Relaxed structures: Hg2Ge2SeS

The Se and S atoms of Hg2Ge2SeS were arranged in different patterns on the sites that they share. All patterns used one cell of 24 atoms with 8 of these sites, and the atoms and the lattice relaxed.

Hg2Ge2SeS (Pmm2), relaxed in PBEsol (VASP):
{"group": "Pmm2", "cell": {"a": 3.624, "b": 5.417, "c": 7.277}, "sites": [["Ge", "1b", 0, 0.5, 0.8887], ["Ge", "1c", 0.5, 0, 0.1233], ["Hg", "1a", 0, 0, 0.4532], ["Hg", "1d", 0.5, 0.5, 0.5458], ["S", "1d", 0.5, 0.5, 0.1142], ["Se", "1a", 0, 0, 0.8748]]}

Hg2Ge2SeS (P21/m), relaxed in PBEsol (VASP):
{"group": "P2_1/m", "cell": {"a": 7.183, "b": 5.445, "c": 7.324, "beta": 96.16}, "sites": [["Ge", "2e", 0.3805, 0.25, 0.3678], ["Ge", "2e", 0.3857, 0.25, 0.857], ["Hg", "2e", 0.0404, 0.25, 0.5906], ["Hg", "2e", 0.054, 0.25, 0.0768], ["S", "2e", 0.3852, 0.75, 0.366], ["Se", "2e", 0.3692, 0.75, 0.8574]]}
